Relaxed structures: Cs2PbSnIBr5

In Cs2PbSnIBr5, every Cs atom was replaced by K, Rb or Tl. Each began in the structure of Cs2PbSnIBr5, and the atoms and the lattice relaxed within its symmetry.

Rb2PbSnIBr5 (Pmmm), held on the lattice of Cs2PbSnIBr5, relaxed in PBEsol (GPAW):
{"group": "Pmmm", "cell": {"a": 5.802, "b": 6.047, "c": 11.62}, "sites": [["Br", "1b", 0.5, 0, 0], ["Br", "1e", 0, 0.5, 0], ["Br", "1g", 0, 0.5, 0.5], ["Br", "2t", 0.5, 0.5, 0.2455], ["I", "1d", 0.5, 0, 0.5], ["Pb", "1h", 0.5, 0.5, 0.5], ["Rb", "2q", 0, 0, 0.236], ["Sn", "1f", 0.5, 0.5, 0]]}
